Relaxed structures: CaNbO3

In CaNbO3, every Nb atom was replaced by V, Ta or W. Each began in the structure of CaNbO3, and the atoms and the lattice relaxed within its symmetry.

CaVO3 (R-3c), unstable to distortion according to a learned potential, relaxed in r2SCAN:
{"group": "R-3c", "cell": {"a": 5.327, "c": 12.935}, "sites": [["Ca", "6a", 0, 0, 0.25], ["O", "18e", 0, 0.4474, 0.75], ["V", "6b", 0, 0, 0]]}

CaVO3 (R-3c), unstable to distortion according to a learned potential, relaxed in PBEsol:
{"group": "R-3c", "cell": {"a": 5.307, "c": 12.883}, "sites": [["Ca", "6a", 0, 0, 0.25], ["O", "18e", 0, 0.4464, 0.75], ["V", "6b", 0, 0, 0]]}

CaTaO3 (R3c), relaxed in PBEsol:
{"group": "R3c", "cell": {"a": 5.572, "c": 13.705}, "sites": [["Ca", "6a", 0, 0, 0.4626], ["O", "18b", 0.0046, 0.4266, 0.983], ["Ta", "6a", 0, 0, 0.23]]}

CaWO3 (R-3c), unstable to distortion according to a learned potential, relaxed in PBEsol:
{"group": "R-3c", "cell": {"a": 5.558, "c": 13.184}, "sites": [["Ca", "6a", 0, 0, 0.25], ["O", "18e", 0, 0.4266, 0.75], ["W", "6b", 0, 0, 0]]}

CaVO3 (R3c), held on the lattice of CaNbO3, spin-polarized, relaxed in r2SCAN (doubtful):
{"group": "R3c", "cell": {"a": 5.6, "c": 13.707}, "sites": [["Ca", "6a", 0, 0, 0.4979], ["O", "18b", 0.097, 0.3401, 0.3677], ["V", "6a", 0, 0, 0.2573]]}

CaVO3 (R3c), held on the lattice of CaNbO3, spin-polarized, relaxed in PBEsol:
{"group": "R3c", "cell": {"a": 5.563, "c": 13.738}, "sites": [["Ca", "6a", 0, 0, 0.0009], ["O", "18b", 0.0042, 0.4408, 0.9683], ["V", "6a", 0, 0, 0.236]]}
